Relaxed structures: Ba2ZrTiO6

In Ba2ZrTiO6, a fraction x of the Ti atoms was replaced by Hf. Every composition used one cell of 20 atoms with 2 of these sites, and the atoms and the lattice relaxed.

Ba4Zr2HfTiO12 (I4mm), relaxed in PBEsol (VASP):
{"group": "I4mm", "cell": {"a": 8.24, "c": 8.251}, "sites": [["Ba", "8c", 0.2496, 0.2496, 0.7873], ["Hf", "2a", 0, 0, 0.5384], ["O", "2a", 0, 0, 0.2786], ["O", "2a", 0, 0, 0.7903], ["O", "4b", 0, 0.5, 0.2857], ["O", "8d", 0, 0.2421, 0.0356], ["O", "8d", 0, 0.2488, 0.5343], ["Ti", "2a", 0, 0, 0.0398], ["Zr", "4b", 0, 0.5, 0.0362]]}

Ba4Zr2HfTiO12 (I4mm), relaxed in rSCAN (GPAW):
{"group": "I4mm", "cell": {"a": 8.285, "c": 8.29}, "sites": [["Ba", "8c", 0.2496, 0.2496, 0.787], ["Hf", "2a", 0, 0, 0.5383], ["O", "2a", 0, 0, 0.278], ["O", "2a", 0, 0, 0.7904], ["O", "4b", 0, 0.5, 0.2857], ["O", "8d", 0, 0.2425, 0.0357], ["O", "8d", 0, 0.2496, 0.5347], ["Ti", "2a", 0, 0, 0.0398], ["Zr", "4b", 0, 0.5, 0.0362]]}

Ba2ZrHfO6 (P4/mmm), relaxed in rSCAN (GPAW):
{"group": "P4/mmm", "cell": {"a": 5.922, "c": 4.187}, "sites": [["Ba", "2f", 0, 0.5, 0], ["Hf", "1b", 0, 0, 0.5], ["O", "1a", 0, 0, 0], ["O", "1c", 0.5, 0.5, 0], ["O", "4k", 0.2494, 0.2494, 0.5], ["Zr", "1d", 0.5, 0.5, 0.5]]}
